Relaxed structures: MoCo3

In MoCo3, one Mo atom in 6 was replaced by Ti, Fe or Re. All runs used one cell of 24 atoms, in which the atoms and the lattice relaxed.

Ti substituting for Mo in MoCo3 (P63/mmc), 1 in 6, spin-polarized, relaxed in PBEsol:
{"group": "R32", "cell": {"a": 8.716, "c": 12.086}, "sites": [["Co", "9d", 0, 0.5053, 0], ["Co", "9e", 0, 0.8285, 0.5], ["Co", "18f", 0.0003, 0.827, 0.1672], ["Co", "18f", 0.001, 0.5056, 0.3332], ["Mo", "6c", 0, 0, 0.3318], ["Mo", "9e", 0, 0.3342, 0.5], ["Ti", "3a", 0, 0, 0]]}

Fe substituting for Mo in MoCo3 (P63/mmc), 1 in 6, spin-polarized, relaxed in PBEsol:
{"group": "R32", "cell": {"a": 8.695, "c": 12.077}, "sites": [["Co", "9d", 0, 0.5061, 0], ["Co", "9e", 0, 0.8278, 0.5], ["Co", "18f", 0.0001, 0.8304, 0.8343], ["Co", "18f", 0.0018, 0.5054, 0.6662], ["Fe", "3a", 0, 0, 0], ["Mo", "6c", 0, 0, 0.3323], ["Mo", "9e", 0, 0.3327, 0.5]]}

Re substituting for Mo in MoCo3 (P63/mmc), 1 in 6, spin-polarized, relaxed in PBEsol:
{"group": "R32", "cell": {"a": 8.721, "c": 12.083}, "sites": [["Co", "9d", 0, 0.5051, 0], ["Co", "9e", 0, 0.828, 0.5], ["Co", "18f", 0.0004, 0.8301, 0.8339], ["Co", "18f", 0.0014, 0.5054, 0.6665], ["Mo", "6c", 0, 0, 0.3341], ["Mo", "9e", 0, 0.3324, 0.5], ["Re", "3a", 0, 0, 0]]}
